Trigonal CaNi4Sb2 from first principles

The starting structure is a calculated one from the Alexandria database (agm002203813).

PBEsol: plane-wave DFT (our DFT code), gave the structure
HSE06: hybrid DFT (our DFT code), relaxed for itself
MACE-MPA-0: machine-learned potential, relaxed for itself
MS1: meta-GGA DFT (VASP), at the PBEsol geometry

Computing times, on virtual CPUs of a shared AMD EPYC server
Method | k-points | One run
PBEsol (our DFT code) | 10×10×10 | 71 s on 1 CPU
MS1 (VASP) | 10×10×10 | not given
r2SCAN (VASP) | 10×10×10 | not given
HISS (our DFT code) | 8×8×8 | 55 s on 8 CPUs
HSE06 (our DFT code) | 8×8×8 | 52 s on 8 CPUs
MACE-MPA-0 | n/a | under 1 s on 1 CPU
PBEsol+DMFT (w2dynamics) | 10×10×10 | not given
One run is the wall time to compute the 7-atom cell from scratch, at fixed geometry with those k-points, plus any analysis of its bands, orbitals and charges, which differs between methods. DMFT's k-points and times are for primitive cells, which can have fewer atoms, and one run covers its bands and all the iterations of its loop.

A machine-learned potential finds that this structure, once disturbed, distorts and gains at least 8 meV per atom. The properties listed below are for a state with no moment on Ni. HSE06 tends to make a metal's bands too wide and its moments too large, so a GGA is often nearer to measurement. MS1 is a meta-GGA “made simple”, with one fitted parameter. The density of states is a broadened average over interpolated bands, and can be 20% or more from the value at the Fermi level itself.

The crystal is trigonal (R-3m). Its primitive cell in JSON:
{"lattice_angstrom": [[4.1109, 0.0, 0.0], [-2.0554, -3.5601, 0.0], [0.0, 2.3734, -7.9554]], "species": ["Ca", "Ni", "Ni", "Ni", "Ni", "Sb", "Sb"], "fractional": [[0.0, 0.0, 0.0], [0.8565, 0.7129, 0.5694], [0.1435, 0.2871, 0.4306], [0.5504, 0.1008, 0.6512], [0.4496, 0.8992, 0.3488], [0.7514, 0.5028, 0.2542], [0.2486, 0.4972, 0.7458]]}

Formation energy (eV/atom): PBEsol gives −0.379, HSE06 gives −0.390, MACE-MPA-0 gives −0.339
Volume per atom (Å³): PBEsol gives 16.63, HSE06 gives 17.01, MACE-MPA-0 gives 17.21
Density of states at E_F (states/eV per atom): PBEsol gives 0.60, HSE06 gives 0.39, MS1 gives 0.53

It has no band gap in PBEsol, and the states at the Fermi level are mainly Ni d. It has none in HISS or HSE06 either. Dynamical mean-field theory (PBEsol+DMFT in w2dynamics; U = 8.5 eV and J = 0.93 eV on Ni d; a static U of 2 eV on Sb p) describes the paramagnet at 600 K. Such results depend on U and J, and some true Mott insulators stay metals. The paramagnet is a Fermi liquid. It has a mass enhancement of 1.5 and no large unscreened d moment.

At 0 K, MACE-MPA-0 finds almost no stiffness against one strain.